Relaxed structures: Gd2BiO2

Shear strain was applied to Gd2BiO2 between [001] and [100]. The strain is the decrease of the right angle between them, in hundredths of a radian. Only the atoms relaxed in the strained cells.

Gd2BiO2 (I4/mmm), +1.5% shear strain between [001] and [100], spin-polarized, relaxed in PBEsol:
{"group": "C2/m", "cell": {"a": 13.978, "b": 3.871, "c": 3.871, "beta": 105.22}, "sites": [["Bi", "2a", 0, 0, 0], ["Gd", "4i", 0.166, 0.5, 0.67], ["O", "4i", 0.25, 0.5, 0.2499]]}

Gd2BiO2 (I4/mmm), +1.5% shear strain between [001] and [100], spin-polarized, relaxed in r2SCAN:
{"group": "C2/m", "cell": {"a": 14.132, "b": 3.909, "c": 3.909, "beta": 105.19}, "sites": [["Bi", "2a", 0, 0, 0], ["Gd", "4i", 0.1665, 0.5, 0.6706], ["O", "4i", 0.25, 0.5, 0.25]]}

Gd2BiO2 (I4/mmm), +1.5% shear strain between [001] and [100], spin-polarized, relaxed in HSE06:
{"group": "C2/m", "cell": {"a": 14.185, "b": 3.908, "c": 3.909, "beta": 105.13}, "sites": [["Bi", "2a", 0, 0, 0], ["Gd", "4i", 0.1672, 0.5, 0.6714], ["O", "4i", 0.25, 0.5, 0.25]]}

Gd2BiO2 (I4/mmm), +3% shear strain between [001] and [100], spin-polarized, relaxed in PBEsol:
{"group": "C2/m", "cell": {"a": 13.923, "b": 3.871, "c": 3.871, "beta": 104.42}, "sites": [["Bi", "2a", 0, 0, 0], ["Gd", "4i", 0.166, 0.5, 0.674], ["O", "4i", 0.2499, 0.5, 0.2498]]}

Gd2BiO2 (I4/mmm), +3% shear strain between [001] and [100], spin-polarized, relaxed in r2SCAN:
{"group": "C2/m", "cell": {"a": 14.077, "b": 3.909, "c": 3.909, "beta": 104.4}, "sites": [["Bi", "2a", 0, 0, 0], ["Gd", "4i", 0.1666, 0.5, 0.6747], ["O", "4i", 0.2499, 0.5, 0.2499]]}

Gd2BiO2 (I4/mmm), +3% shear strain between [001] and [100], spin-polarized, relaxed in HSE06:
{"group": "C2/m", "cell": {"a": 14.129, "b": 3.908, "c": 3.909, "beta": 104.33}, "sites": [["Bi", "2a", 0, 0, 0], ["Gd", "4i", 0.1673, 0.5, 0.6755], ["O", "4i", 0.2499, 0.5, 0.2499]]}

Gd2BiO2 (I4/mmm), +4.5% shear strain between [001] and [100], spin-polarized, relaxed in PBEsol:
{"group": "C2/m", "cell": {"a": 13.869, "b": 3.871, "c": 3.872, "beta": 103.62}, "sites": [["Bi", "2a", 0, 0, 0], ["Gd", "4i", 0.166, 0.5, 0.678], ["O", "4i", 0.2499, 0.5, 0.2496]]}

Gd2BiO2 (I4/mmm), +4.5% shear strain between [001] and [100], spin-polarized, relaxed in r2SCAN:
{"group": "C2/m", "cell": {"a": 14.022, "b": 3.909, "c": 3.91, "beta": 103.6}, "sites": [["Bi", "2a", 0, 0, 0], ["Gd", "4i", 0.1666, 0.5, 0.6788], ["O", "4i", 0.2499, 0.5, 0.2498]]}

Gd2BiO2 (I4/mmm), +4.5% shear strain between [001] and [100], spin-polarized, relaxed in HSE06:
{"group": "C2/m", "cell": {"a": 14.074, "b": 3.908, "c": 3.909, "beta": 103.53}, "sites": [["Bi", "2a", 0, 0, 0], ["Gd", "4i", 0.1673, 0.5, 0.6796], ["O", "4i", 0.2499, 0.5, 0.2498]]}
